Relaxed structures: Li2PbIn

The In and Pb atoms of Li2PbIn were arranged in different patterns on the sites that they share. All patterns used one cell of 16 atoms with 8 of these sites, and the atoms and the lattice relaxed.

Li2PbIn (P4/mmm), P4/mmm order with 67% unlike pairs, relaxed in PBE (VASP):
{"group": "P4/mmm", "cell": {"a": 5.002, "c": 3.41}, "sites": [["In", "1c", 0.5, 0.5, 0], ["Li", "2e", 0, 0.5, 0.5], ["Pb", "1a", 0, 0, 0]]}

Li2PbIn (Cmcm), relaxed in PBE (VASP):
{"group": "Cmcm", "cell": {"a": 6.814, "b": 10.06, "c": 5.001}, "sites": [["In", "4c", 0, 0.1048, 0.25], ["Li", "8g", 0.2494, 0.1433, 0.75], ["Pb", "4c", 0, 0.3875, 0.75]]}

Li2PbIn (Pmmm), P4/mmm order with 33% unlike pairs, relaxed in PBE (VASP):
{"group": "Pmmm", "cell": {"a": 3.412, "b": 3.683, "c": 6.783}, "sites": [["In", "1b", 0.5, 0, 0], ["Li", "2r", 0, 0.5, 0.2411], ["Pb", "1d", 0.5, 0, 0.5]]}
